Relaxed structures: NbMoS3Se

A uniaxial stress strained NbMoS3Se along [11-20]. Positive strain is tensile. The atoms and the rest of the lattice relaxed, so that the only stress is the imposed one.

NbMoS3Se (P3m1), relaxed in r2SCAN+D3(BJ) (our DFT code):
{"group": "P3m1", "cell": {"a": 3.286, "c": 12.363}, "sites": [["Mo", "1c", "2/3", "1/3", 0.2427], ["Nb", "1b", "1/3", "2/3", 0.7526], ["S", "1b", "1/3", "2/3", 0.1218], ["S", "1c", "2/3", "1/3", 0.6256], ["S", "1c", "2/3", "1/3", 0.8791], ["Se", "1b", "1/3", "2/3", 0.3781]]}

NbMoS3Se (P3m1), relaxed in LDA (GPAW):
{"group": "P3m1", "cell": {"a": 3.228, "c": 11.992}, "sites": [["Mo", "1c", "2/3", "1/3", 0.2427], ["Nb", "1b", "1/3", "2/3", 0.7522], ["S", "1b", "1/3", "2/3", 0.1184], ["S", "1c", "2/3", "1/3", 0.6216], ["S", "1c", "2/3", "1/3", 0.8826], ["Se", "1b", "1/3", "2/3", 0.3826]]}

NbMoS3Se (P3m1), relaxed in r2SCAN+rVV10 (our DFT code):
{"group": "P3m1", "cell": {"a": 3.29, "c": 12.439}, "sites": [["Mo", "1c", "2/3", "1/3", 0.2429], ["Nb", "1b", "1/3", "2/3", 0.7525], ["S", "1b", "1/3", "2/3", 0.1225], ["S", "1c", "2/3", "1/3", 0.6262], ["S", "1c", "2/3", "1/3", 0.8785], ["Se", "1b", "1/3", "2/3", 0.3776]]}

NbMoS3Se (P3m1), relaxed in SCAN+rVV10 (VASP):
{"group": "P3m1", "cell": {"a": 3.284, "c": 12.407}, "sites": [["Mo", "1c", "2/3", "1/3", 0.2425], ["Nb", "1b", "1/3", "2/3", 0.7528], ["S", "1b", "1/3", "2/3", 0.122], ["S", "1c", "2/3", "1/3", 0.6262], ["S", "1c", "2/3", "1/3", 0.879], ["Se", "1b", "1/3", "2/3", 0.3776]]}

NbMoS3Se (P3m1), relaxed in HSE06+D3(BJ) (our DFT code):
{"group": "P3m1", "cell": {"a": 3.222, "c": 11.925}, "sites": [["Mo", "1c", "2/3", "1/3", 0.243], ["Nb", "1b", "1/3", "2/3", 0.7521], ["S", "1b", "1/3", "2/3", 0.1177], ["S", "1c", "2/3", "1/3", 0.6203], ["S", "1c", "2/3", "1/3", 0.8836], ["Se", "1b", "1/3", "2/3", 0.3832]]}

NbMoS3Se (P3m1), relaxed in rev-vdW-DF2 (CP2K):
{"group": "P3m1", "cell": {"a": 3.297, "c": 12.406}, "sites": [["Mo", "1c", "2/3", "1/3", 0.242], ["Nb", "1b", "1/3", "2/3", 0.7529], ["S", "1b", "1/3", "2/3", 0.1199], ["S", "1c", "2/3", "1/3", 0.6246], ["S", "1c", "2/3", "1/3", 0.8808], ["Se", "1b", "1/3", "2/3", 0.3798]]}

NbMoS3Se (P3m1), -1.5% uniaxial strain along [11-20], relaxed in r2SCAN+D3(BJ) (our DFT code):
{"group": "Cm", "cell": {"a": 5.717, "b": 3.236, "c": 12.381, "beta": 90.02}, "sites": [["Mo", "2a", 0.333, 0, 0.7573], ["Nb", "2a", 0.1666, 0.5, 0.2474], ["S", "2a", 0.1653, 0.5, 0.8785], ["S", "2a", 0.3349, 0, 0.1206], ["S", "2a", 0.335, 0, 0.3746], ["Se", "2a", 0.1652, 0.5, 0.6216]]}

NbMoS3Se (P3m1), -1.5% uniaxial strain along [11-20], relaxed in rVV10 (our DFT code):
{"group": "Cm", "cell": {"a": 5.797, "b": 3.282, "c": 12.48, "beta": 90.02}, "sites": [["Mo", "2a", 0.3331, 0, 0.7578], ["Nb", "2a", 0.1666, 0.5, 0.2473], ["S", "2a", 0.1654, 0.5, 0.8797], ["S", "2a", 0.3348, 0, 0.1198], ["S", "2a", 0.3349, 0, 0.3752], ["Se", "2a", 0.1652, 0.5, 0.6203]]}

NbMoS3Se (P3m1), -1.5% uniaxial strain along [11-20], relaxed in SCAN+rVV10 (VASP):
{"group": "Cm", "cell": {"a": 5.714, "b": 3.234, "c": 12.445, "beta": 90.13}, "sites": [["Mo", "2a", 0.3298, 0, 0.7586], ["Nb", "2a", 0.1698, 0.5, 0.2461], ["S", "2a", 0.1629, 0.5, 0.8793], ["S", "2a", 0.3373, 0, 0.1199], ["S", "2a", 0.3385, 0, 0.3727], ["Se", "2a", 0.1616, 0.5, 0.6235]]}

NbMoS3Se (P3m1), -1.5% uniaxial strain along [11-20], relaxed in HSE06+D3(BJ) (our DFT code):
{"group": "Cm", "cell": {"a": 5.603, "b": 3.174, "c": 11.941, "beta": 90.02}, "sites": [["Mo", "2a", 0.3334, 0, 0.757], ["Nb", "2a", 0.1662, 0.5, 0.2479], ["S", "2a", 0.1656, 0.5, 0.8826], ["S", "2a", 0.3345, 0, 0.1161], ["S", "2a", 0.3346, 0, 0.38], ["Se", "2a", 0.1656, 0.5, 0.6165]]}

NbMoS3Se (P3m1), -1.5% uniaxial strain along [11-20], relaxed in rev-vdW-DF2 (CP2K):
{"group": "Cm", "cell": {"a": 5.736, "b": 3.248, "c": 12.43, "beta": 90.01}, "sites": [["Mo", "2a", 0.3329, 0, 0.758], ["Nb", "2a", 0.1667, 0.5, 0.2471], ["S", "2a", 0.165, 0.5, 0.8804], ["S", "2a", 0.3351, 0, 0.1189], ["S", "2a", 0.3352, 0, 0.3756], ["Se", "2a", 0.165, 0.5, 0.62]]}

NbMoS3Se (P3m1), -0.75% uniaxial strain along [11-20], relaxed in r2SCAN+D3(BJ) (our DFT code):
{"group": "Cm", "cell": {"a": 5.704, "b": 3.261, "c": 12.371, "beta": 90.01}, "sites": [["Mo", "2a", 0.3332, 0, 0.7573], ["Nb", "2a", 0.1666, 0.5, 0.2474], ["S", "2a", 0.166, 0.5, 0.8784], ["S", "2a", 0.3341, 0, 0.1207], ["S", "2a", 0.3342, 0, 0.3745], ["Se", "2a", 0.1659, 0.5, 0.6217]]}

NbMoS3Se (P3m1), -0.75% uniaxial strain along [11-20], relaxed in rVV10 (our DFT code):
{"group": "Cm", "cell": {"a": 5.784, "b": 3.307, "c": 12.466, "beta": 90.01}, "sites": [["Mo", "2a", 0.3332, 0, 0.7578], ["Nb", "2a", 0.1666, 0.5, 0.2473], ["S", "2a", 0.166, 0.5, 0.8795], ["S", "2a", 0.3341, 0, 0.1199], ["S", "2a", 0.3341, 0, 0.3751], ["Se", "2a", 0.1659, 0.5, 0.6204]]}

NbMoS3Se (P3m1), -0.75% uniaxial strain along [11-20], relaxed in HSE06+D3(BJ) (our DFT code):
{"group": "Cm", "cell": {"a": 5.592, "b": 3.198, "c": 11.931, "beta": 90.01}, "sites": [["Mo", "2a", 0.3334, 0, 0.7569], ["Nb", "2a", 0.1663, 0.5, 0.2479], ["S", "2a", 0.1662, 0.5, 0.8824], ["S", "2a", 0.3339, 0, 0.1163], ["S", "2a", 0.3339, 0, 0.3799], ["Se", "2a", 0.1662, 0.5, 0.6166]]}

NbMoS3Se (P3m1), -0.75% uniaxial strain along [11-20], relaxed in rev-vdW-DF2 (CP2K):
{"group": "Cm", "cell": {"a": 5.723, "b": 3.272, "c": 12.418, "beta": 90.0}, "sites": [["Mo", "2a", 0.3332, 0, 0.758], ["Nb", "2a", 0.1666, 0.5, 0.2471], ["S", "2a", 0.166, 0.5, 0.8803], ["S", "2a", 0.3341, 0, 0.3755], ["S", "2a", 0.3341, 0, 0.119], ["Se", "2a", 0.166, 0.5, 0.6201]]}

NbMoS3Se (P3m1), +0.75% uniaxial strain along [11-20], relaxed in r2SCAN+D3(BJ) (our DFT code):
{"group": "Cm", "cell": {"a": 5.677, "b": 3.31, "c": 12.351, "beta": 90.01}, "sites": [["Mo", "2a", 0.1664, 0.5, 0.7573], ["Nb", "2a", 0.3333, 0, 0.2474], ["S", "2a", 0.1676, 0.5, 0.3743], ["S", "2a", 0.1676, 0.5, 0.121], ["S", "2a", 0.3325, 0, 0.8781], ["Se", "2a", 0.3325, 0, 0.6219]]}

NbMoS3Se (P3m1), +0.75% uniaxial strain along [11-20], relaxed in rVV10 (our DFT code):
{"group": "Cm", "cell": {"a": 5.757, "b": 3.357, "c": 12.439, "beta": 90.0}, "sites": [["Mo", "2a", 0.1663, 0.5, 0.7578], ["Nb", "2a", 0.3335, 0, 0.2473], ["S", "2a", 0.1677, 0.5, 0.3749], ["S", "2a", 0.1678, 0.5, 0.1201], ["S", "2a", 0.3323, 0, 0.8794], ["Se", "2a", 0.3324, 0, 0.6205]]}

NbMoS3Se (P3m1), +0.75% uniaxial strain along [11-20], relaxed in SCAN+rVV10 (VASP):
{"group": "Cm", "cell": {"a": 5.674, "b": 3.308, "c": 12.401, "beta": 90.03}, "sites": [["Mo", "2a", 0.1653, 0.5, 0.7575], ["Nb", "2a", 0.3344, 0, 0.2471], ["S", "2a", 0.1685, 0.5, 0.1211], ["S", "2a", 0.1687, 0.5, 0.3736], ["S", "2a", 0.3317, 0, 0.8779], ["Se", "2a", 0.3314, 0, 0.6227]]}

NbMoS3Se (P3m1), +0.75% uniaxial strain along [11-20], relaxed in HSE06+D3(BJ) (our DFT code):
{"group": "Cm", "cell": {"a": 5.569, "b": 3.246, "c": 11.915, "beta": 90.02}, "sites": [["Mo", "2a", 0.1669, 0.5, 0.757], ["Nb", "2a", 0.3328, 0, 0.2479], ["S", "2a", 0.1672, 0.5, 0.1165], ["S", "2a", 0.1672, 0.5, 0.3796], ["S", "2a", 0.333, 0, 0.8821], ["Se", "2a", 0.3329, 0, 0.6169]]}

NbMoS3Se (P3m1), +0.75% uniaxial strain along [11-20], relaxed in rev-vdW-DF2 (CP2K):
{"group": "Cm", "cell": {"a": 5.698, "b": 3.322, "c": 12.394, "beta": 90.03}, "sites": [["Mo", "2a", 0.1665, 0.5, 0.758], ["Nb", "2a", 0.3333, 0, 0.2471], ["S", "2a", 0.1674, 0.5, 0.1193], ["S", "2a", 0.1676, 0.5, 0.3753], ["S", "2a", 0.3327, 0, 0.88], ["Se", "2a", 0.3324, 0, 0.6203]]}

NbMoS3Se (P3m1), +1.5% uniaxial strain along [11-20], relaxed in r2SCAN+D3(BJ) (our DFT code):
{"group": "Cm", "cell": {"a": 5.663, "b": 3.335, "c": 12.341, "beta": 90.01}, "sites": [["Mo", "2a", 0.1662, 0.5, 0.7573], ["Nb", "2a", 0.3333, 0, 0.2474], ["S", "2a", 0.1685, 0.5, 0.1211], ["S", "2a", 0.1685, 0.5, 0.3741], ["S", "2a", 0.3318, 0, 0.878], ["Se", "2a", 0.3317, 0, 0.6221]]}

NbMoS3Se (P3m1), +1.5% uniaxial strain along [11-20], relaxed in rVV10 (our DFT code):
{"group": "Cm", "cell": {"a": 5.743, "b": 3.382, "c": 12.425, "beta": 90.01}, "sites": [["Mo", "2a", 0.166, 0.5, 0.7578], ["Nb", "2a", 0.3336, 0, 0.2473], ["S", "2a", 0.1687, 0.5, 0.3748], ["S", "2a", 0.1687, 0.5, 0.1202], ["S", "2a", 0.3315, 0, 0.8793], ["Se", "2a", 0.3315, 0, 0.6206]]}

NbMoS3Se (P3m1), +1.5% uniaxial strain along [11-20], relaxed in LDA (GPAW):
{"group": "Cm", "cell": {"a": 5.566, "b": 3.276, "c": 11.966, "beta": 90.06}, "sites": [["Mo", "2a", 0.1674, 0.5, 0.7573], ["Nb", "2a", 0.3322, 0, 0.2479], ["S", "2a", 0.1671, 0.5, 0.1177], ["S", "2a", 0.1676, 0.5, 0.3781], ["S", "2a", 0.333, 0, 0.8814], ["Se", "2a", 0.3326, 0, 0.6176]]}

NbMoS3Se (P3m1), +1.5% uniaxial strain along [11-20], relaxed in r2SCAN+rVV10 (our DFT code):
{"group": "Cm", "cell": {"a": 5.672, "b": 3.34, "c": 12.416, "beta": 90.01}, "sites": [["Mo", "2a", 0.1662, 0.5, 0.7571], ["Nb", "2a", 0.3334, 0, 0.2475], ["S", "2a", 0.1685, 0.5, 0.3736], ["S", "2a", 0.1685, 0.5, 0.1218], ["S", "2a", 0.3317, 0, 0.8773], ["Se", "2a", 0.3317, 0, 0.6226]]}

NbMoS3Se (P3m1), +1.5% uniaxial strain along [11-20], relaxed in SCAN+rVV10 (VASP):
{"group": "Cm", "cell": {"a": 5.66, "b": 3.333, "c": 12.431, "beta": 90.28}, "sites": [["Mo", "2a", 0.1615, 0.5, 0.2432], ["Nb", "2a", 0.3381, 0, 0.7522], ["S", "2a", 0.1716, 0.5, 0.6263], ["S", "2a", 0.1748, 0.5, 0.8776], ["S", "2a", 0.3256, 0, 0.1233], ["Se", "2a", 0.3283, 0, 0.3774]]}

NbMoS3Se (P3m1), +1.5% uniaxial strain along [11-20], relaxed in HSE06+D3(BJ) (our DFT code):
{"group": "Cm", "cell": {"a": 5.556, "b": 3.27, "c": 11.908, "beta": 90.04}, "sites": [["Mo", "2a", 0.1671, 0.5, 0.757], ["Nb", "2a", 0.3323, 0, 0.2479], ["S", "2a", 0.1677, 0.5, 0.1167], ["S", "2a", 0.1678, 0.5, 0.3794], ["S", "2a", 0.3327, 0, 0.8819], ["Se", "2a", 0.3324, 0, 0.6171]]}

NbMoS3Se (P3m1), +1.5% uniaxial strain along [11-20], relaxed in rev-vdW-DF2 (CP2K):
{"group": "Cm", "cell": {"a": 5.684, "b": 3.347, "c": 12.381, "beta": 90.05}, "sites": [["Mo", "2a", 0.1664, 0.5, 0.758], ["Nb", "2a", 0.3332, 0, 0.2471], ["S", "2a", 0.1682, 0.5, 0.1194], ["S", "2a", 0.1686, 0.5, 0.3751], ["S", "2a", 0.332, 0, 0.8799], ["Se", "2a", 0.3316, 0, 0.6204]]}

NbMoS3Se (P3m1), +1.5% uniaxial strain along [11-20], other dimensions held, relaxed in r2SCAN+D3(BJ) (our DFT code):
{"group": "Cm", "cell": {"a": 5.691, "b": 3.335, "c": 12.361, "beta": 90.0}, "sites": [["Mo", "2a", 0.1663, 0.5, 0.2427], ["Nb", "2a", 0.3333, 0, 0.7526], ["S", "2a", 0.168, 0.5, 0.6262], ["S", "2a", 0.1681, 0.5, 0.8785], ["S", "2a", 0.3321, 0, 0.1224], ["Se", "2a", 0.3322, 0, 0.3776]]}

NbMoS3Se (P3m1), +1.5% uniaxial strain along [11-20], other dimensions held, relaxed in rVV10 (our DFT code):
{"group": "Cm", "cell": {"a": 5.771, "b": 3.382, "c": 12.453, "beta": 90.0}, "sites": [["Mo", "2a", 0.1664, 0.5, 0.2422], ["Nb", "2a", 0.3333, 0, 0.7527], ["S", "2a", 0.1679, 0.5, 0.6256], ["S", "2a", 0.168, 0.5, 0.8794], ["S", "2a", 0.3322, 0, 0.1212], ["Se", "2a", 0.3322, 0, 0.379]]}

NbMoS3Se (P3m1), +1.5% uniaxial strain along [11-20], other dimensions held, relaxed in SCAN+rVV10 (VASP):
{"group": "Cm", "cell": {"a": 5.688, "b": 3.333, "c": 12.41, "beta": 90.0}, "sites": [["Mo", "2a", 0.1624, 0.5, 0.2431], ["Nb", "2a", 0.3373, 0, 0.7522], ["S", "2a", 0.1717, 0.5, 0.6263], ["S", "2a", 0.1724, 0.5, 0.8776], ["S", "2a", 0.328, 0, 0.1234], ["Se", "2a", 0.3283, 0, 0.3774]]}

NbMoS3Se (P3m1), +1.5% uniaxial strain along [11-20], other dimensions held, relaxed in HSE06+D3(BJ) (our DFT code):
{"group": "Cm", "cell": {"a": 5.581, "b": 3.27, "c": 11.923, "beta": 90.0}, "sites": [["Mo", "2a", 0.1669, 0.5, 0.2431], ["Nb", "2a", 0.3326, 0, 0.7521], ["S", "2a", 0.1675, 0.5, 0.6209], ["S", "2a", 0.1677, 0.5, 0.8829], ["S", "2a", 0.3326, 0, 0.1184], ["Se", "2a", 0.3327, 0, 0.3826]]}

NbMoS3Se (P3m1), +1.5% uniaxial strain along [11-20], other dimensions held, relaxed in rev-vdW-DF2 (CP2K):
{"group": "Cm", "cell": {"a": 5.711, "b": 3.347, "c": 12.406, "beta": 90.0}, "sites": [["Mo", "2a", 0.1664, 0.5, 0.242], ["Nb", "2a", 0.3333, 0, 0.7529], ["S", "2a", 0.168, 0.5, 0.6253], ["S", "2a", 0.1681, 0.5, 0.8802], ["S", "2a", 0.3321, 0, 0.1205], ["Se", "2a", 0.3321, 0, 0.3792]]}
